Relaxed structures: Sn3GeS8

Sheets with different numbers of layers were taken from layered Sn3GeS8, stacked as in the bulk. Each sheet stands free in vacuum, and its atoms and in-plane lattice relaxed.

Sn3GeS8 (P2/m), relaxed in r2SCAN+D3(BJ) (VASP):
{"group": "P2/m", "cell": {"a": 8.58, "b": 3.597, "c": 8.629, "beta": 92.8}, "sites": [["Ge", "1a", 0, 0, 0], ["S", "2m", 0.0403, 0, 0.7259], ["S", "2m", 0.4611, 0, 0.7943], ["S", "2n", 0.1929, 0.5, 0.0453], ["S", "2n", 0.2897, 0.5, 0.4658], ["Sn", "1g", 0.5, 0, 0.5], ["Sn", "2n", 0.2509, 0.5, 0.7596]]}

A sheet of Sn3GeS8 (P2/m), 1 layer, relaxed in r2SCAN+D3(BJ) (VASP):
12
Lattice="3.5971 0 0 0 12.4548 0 0 0 16.0784" pbc="T T F"
S 0 4.138 6.529
S 1.799 0.915 6.625
S 1.799 7.311 6.58
S 0 10.497 6.644
Ge 0 0 8.039
Sn 1.799 3.056 7.986
Sn 0 6.227 8.039
Sn 1.799 9.399 8.092
S 0 1.958 9.434
S 1.799 5.144 9.498
S 0 8.317 9.549
S 1.799 11.539 9.453

A sheet of Sn3GeS8 (P2/m), 1 layer, relaxed in PBE+D3(BJ) (Quantum ESPRESSO):
12
Lattice="3.6046 0 0 0 12.4799 0 0 0 16.0784" pbc="T T F"
S 0 4.146 6.512
S 1.802 0.915 6.609
S 1.802 7.326 6.56
S 0 10.52 6.623
Ge 0 0 8.039
Sn 1.802 3.061 7.989
Sn 0 6.24 8.039
Sn 1.802 9.419 8.089
S 0 1.96 9.456
S 1.802 5.154 9.518
S 1.802 11.565 9.469
S 0 8.334 9.566

A sheet of Sn3GeS8 (P2/m), 2 layers, relaxed in r2SCAN+D3(BJ) (VASP):
24
Lattice="3.5974 0 0 0 12.4566 0 0 0 21.8752" pbc="T T F"
S 0 4.141 6.435
S 1.799 0.92 6.547
S 1.799 7.325 6.488
S 0 10.507 6.566
Sn 1.799 3.065 7.898
Sn 0 6.233 7.941
Ge 0 0.009 7.963
Sn 1.799 9.407 8.011
S 0 1.974 9.352
S 1.799 5.153 9.399
S 1.799 11.549 9.374
S 0 8.316 9.46
S 0 10.404 12.415
S 1.799 1.111 12.476
S 0 4.29 12.523
S 1.799 7.171 12.501
Sn 0 0.031 13.935
Ge 0 6.255 13.913
Sn 1.799 9.314 13.864
Sn 1.799 3.198 13.977
S 1.799 5.343 15.328
S 0 8.213 15.309
S 0 2.123 15.44
S 1.799 11.396 15.387

A sheet of Sn3GeS8 (P2/m), 2 layers, relaxed in PBE+D3(BJ) (Quantum ESPRESSO):
24
Lattice="3.6064 0 0 0 12.4852 0 0 0 21.8752" pbc="T T F"
S 0 4.149 6.493
S 1.803 7.346 6.549
S 1.803 0.916 6.616
S 0 10.532 6.636
Sn 1.803 3.073 7.977
Sn 0 6.246 8.015
Ge 0 0.009 8.05
Sn 1.803 9.427 8.098
S 0 1.982 9.451
S 1.803 5.163 9.492
S 1.803 11.578 9.476
S 0 8.328 9.56
S 0 10.436 12.315
S 1.803 1.115 12.383
S 0 4.296 12.424
S 1.803 7.185 12.399
Ge 0 6.27 13.825
Sn 1.803 9.337 13.777
Sn 0 0.033 13.86
Sn 1.803 3.206 13.898
S 0 8.231 15.239
S 1.803 5.362 15.26
S 1.803 11.418 15.326
S 0 2.129 15.383
